Crystal record: Mg2Hf3GeO10 (Cm)

This crystal was built from MgTi2O5 (Cmcm) by replacing Ti by Ge, then replacing 75% of the Ge by Hf in an ordered pattern.

Method
The geometry is from r2SCAN (our DFT code, 500 eV cutoff) under symmetry constraints. Single-point runs followed with the hybrid HSE06 (VASP). Values from PBEsol (our DFT code) follow a separate relaxation.

Computing times, on virtual CPUs of a shared AMD EPYC server
Method | k-points | One run
r2SCAN (our DFT code) | 7×7×3 | 2.6 min on 1 CPU
PBEsol (our DFT code) | 7×7×3 | 88 s on 1 CPU
HSE06 (VASP) | 4×4×2 | not given
One run is the wall time to compute the 16-atom cell from scratch, at fixed geometry with those k-points, plus any analysis of its bands, orbitals and charges, which differs between methods.

Structure
The crystal is monoclinic (Cm). Its primitive cell in fractional coordinates:
a, b, c = 5.431, 5.431, 10.228 Å; α, β, γ = 91.3°, 88.7°, 137.99°
O 0.2235 0.7765 0.2673
O 0.7766 0.2234 0.7457
O 0.944 0.056 0.1159
O 0.0516 0.9484 0.8881
O 0.0573 0.9427 0.6025
O 0.9671 0.0329 0.3806
O 0.6903 0.3097 0.0759
O 0.3041 0.6959 0.9347
O 0.3037 0.6963 0.5471
O 0.6879 0.3121 0.435
Mg 0.8116 0.1884 0.2607
Mg 0.186 0.814 0.7452
Hf 0.8641 0.1359 0.5581
Hf 0.1326 0.8674 0.0777
Hf 0.8625 0.1375 0.9319
Ge 0.1371 0.8629 0.4337

Stability
At 0 K, r2SCAN finds no imaginary vibration at the zone centre, though the machine-learned potential MACE-MPA-0 finds it unstable, with imaginary vibration in a supercell of 64 atoms (down to 74i cm⁻¹). Its r2SCAN energy of mixing from MgGe2O5 and MgHf2O5 in the Cmcm structure is +29 meV/atom.

Properties
Property | r2SCAN | HSE06 | PBEsol
Band gap (eV) | 4.13 | 5.26 | 3.40
Formation energy (eV/atom) | −3.150 | n/a | −2.958
Volume per atom (Å³) | 12.62 | n/a | 12.62
Mean static permittivity | 13.7 | n/a | 13.6

In r2SCAN the gap is direct; the valence edge is mainly O p.